Tetragonal Hf3Rh2Pt from first principles

Hf3Rh2Pt was modelled from Sc3Rh2Pt (P4/mmm) by replacing Sc by Hf.

We optimised the atoms and lattice with plane-wave r2SCAN in our DFT code, keeping the symmetry. For comparison we relaxed it with PBEsol (our DFT code).

Computing times, on virtual CPUs of a shared AMD EPYC server
Method | k-points | One run
r2SCAN (our DFT code) | 11×11×4 | 55 s on 1 CPU
r2SCAN (VASP) | 11×11×4 | not given
PBEsol (our DFT code) | 11×11×4 | 36 s on 1 CPU
SCAN (GPAW) | 11×11×4 | not given
HSE06 (our DFT code) | 9×9×3 | 50 s on 4 CPUs
PBEsol+DMFT (w2dynamics) | 12×12×4 | not given
One run is the wall time to compute the 6-atom cell from scratch, at fixed geometry with those k-points, plus any analysis of its bands, orbitals and charges, which differs between methods. DMFT's k-points and times are for primitive cells, which can have fewer atoms, and one run covers its bands and all the iterations of its loop.

A machine-learned potential finds that this structure, once disturbed, distorts and gains at least 11 meV per atom. The plasma energy is the unscreened one, from the bands' slopes on the Fermi surface, which was sampled on a fine grid of its own, and not on the k-mesh. It is not the plasmon's energy, which is shifted by transitions between bands. Among metals that have been measured, Drude fits to optical data mostly come within 10% of such values for simple and noble metals. They are up to about 40% lower for transition metals and their compounds, and lower still for strongly correlated ones. The mean over directions is a root mean square. Spin-orbit coupling can matter with Hf and Pt: in tests on metals with 5d elements, it lowered the plasma energy by 5% typically and 17% at most. The product ρλ of resistivity and mean free path follows from the Fermi surface alone, which was sampled on a fine grid of its own, and not on the k-mesh. It assumes one mean free path λ for all electrons, and gives neither ρ nor λ by itself. The smaller it is, the less resistivity a thin film's or wire's surfaces add. As a guide to real films it is rough: among metals that have been measured, fits to resistivity against thickness match it for some, and are larger for most, at times tenfold. The mean over directions is a harmonic one. Spin-orbit coupling can matter with Hf and Pt: in tests on W and Pt, it raised ρλ by 10 to 25%.

The crystal is tetragonal (P4/mmm). Its primitive cell in POSCAR format:
Hf3Rh2Pt
1.0
3.2646 0 0
0 3.2646 0
0 0 9.8985
Hf Rh Pt
3 2 1
Direct
0 0 0
0 0 0.3287
0 0 0.6713
0.5 0.5 0.1624
0.5 0.5 0.8376
0.5 0.5 0.5

At 0 K, PBEsol finds no imaginary vibration at the zone centre, though the machine-learned potential PET-MAD-S 1.6 finds it unstable, with imaginary vibration in a supercell of 24 atoms (down to 68i cm⁻¹).

Method | Formation energy (eV/atom) | Volume per atom (Å³) | Drude plasma energy (mean over directions), in eV | Resistivity times mean free path, ρλ (mean over directions), in 10⁻¹⁶ Ω m²
r2SCAN | −0.914 | 17.58 | 6.29 | 7.40
PBEsol | −0.853 | 17.24 | 6.16 | 7.29

It has no band gap in r2SCAN, and the states at the Fermi level are mainly Hf d and Rh d. It has none in HSE06 either. Dynamical mean-field theory (PBEsol+DMFT in w2dynamics; U = 4.5 eV and J = 0.67 eV on Rh d) describes the paramagnet at 600 K. Such results depend on U and J. The paramagnet is a Fermi liquid. It has a mass enhancement of 1.0 and no large unscreened d moment.